Computed properties of Ag2CdSiSe3Te (Cm)

The starting structure is a calculated one from the Open Quantum Materials Database.

HSE06: hybrid DFT (VASP), gave the structure
r2SCAN: meta-GGA DFT (VASP), relaxed for itself
MACE-MPA-0: machine-learned potential, relaxed for itself

Computing times, on virtual CPUs of a shared AMD EPYC server
Method | k-points | One run
HSE06 (VASP) | 3×3×2 | not given
r2SCAN (VASP) | 5×5×4 | not given
r2SCAN+D3(BJ) (GPAW) | 5×5×4 | 6.1 min on 2 CPUs
r2SCAN-L (VASP) | 5×5×4 | not given
r2SCAN0 (VASP) | 3×3×3 | not given
MACE-MPA-0 | n/a | under 1 s on 1 CPU
One run is the wall time to compute the 8-atom cell from scratch, at fixed geometry with those k-points, plus any analysis of its bands, orbitals and charges, which differs between methods. Semilocal runs correct the energies, forces and stresses of HSE06 (VASP) for a coarse k-mesh, and a single run's time leaves them out.

Spin-orbit coupling is left out of the properties listed below, though the crystal holds Te. The HSE06 k-mesh is coarse, which can put its gap about 0.05 eV off.

Band gap (eV): HSE06 gives 1.21, r2SCAN gives 0.65
Formation energy (eV/atom): HSE06 gives −0.418, r2SCAN gives −0.374, MACE-MPA-0 gives −0.324
Volume per atom (Å³): HSE06 gives 27.26, r2SCAN gives 27.04, MACE-MPA-0 gives 28.07
Bulk modulus (GPa): MACE-MPA-0 gives 41
Harmonic-mean electron mass (m_e): HSE06 gives 0.133, r2SCAN gives 0.111

r2SCAN0 typically makes a semiconductor's gap 0.7 eV too wide. The hybrid r2SCAN0 in the program VASP disagrees on the band gap, giving 2.06 eV. WC in the program GPAW disagrees on the band gap, giving 0.14 eV.

At 0 K, MACE-MPA-0 finds no imaginary vibration in a supercell of 64 atoms.

data_Ag2CdSiSe3Te
_symmetry_space_group_name_H-M 'Cm'
_symmetry_Int_Tables_number 8
_cell_length_a 8.502
_cell_length_b 8.345
_cell_length_c 7.425
_cell_angle_alpha 90
_cell_angle_beta 124.12
_cell_angle_gamma 90
loop_
_atom_site_label
_atom_site_fract_x
_atom_site_fract_y
_atom_site_fract_z
Si1 0.9781 0 0.4792
Se1 0.8748 0 0.7043
Se2 0.3764 0.28 0.2556
Ag1 0.0029 0.2345 0.9996
Cd1 0.4934 0 0.4836
Te1 0.3349 0 0.7322